Relaxed structures: NaFe4Sb12

In NaFe4Sb12, every Fe atom was replaced by Co or Ni. Each began in the structure of NaFe4Sb12, and the atoms and the lattice relaxed within its symmetry.

NaFe4Sb12 (Im-3), spin-polarized, relaxed in r2SCAN:
{"group": "Im-3", "cell": {"a": 9.185}, "sites": [["Fe", "8c", 0.25, 0.25, 0.25], ["Na", "2a", 0, 0, 0], ["Sb", "24g", 0, 0.3362, 0.1589]]}

NaCo4Sb12 (Im-3), relaxed in PBEsol:
{"group": "Im-3", "cell": {"a": 9.044}, "sites": [["Co", "8c", 0.25, 0.25, 0.25], ["Na", "2a", 0, 0, 0], ["Sb", "24g", 0, 0.3347, 0.1609]]}

NaNi4Sb12 (Im-3), relaxed in PBEsol:
{"group": "Im-3", "cell": {"a": 9.165}, "sites": [["Na", "2a", 0, 0, 0], ["Ni", "8c", 0.25, 0.25, 0.25], ["Sb", "24g", 0, 0.3367, 0.1606]]}
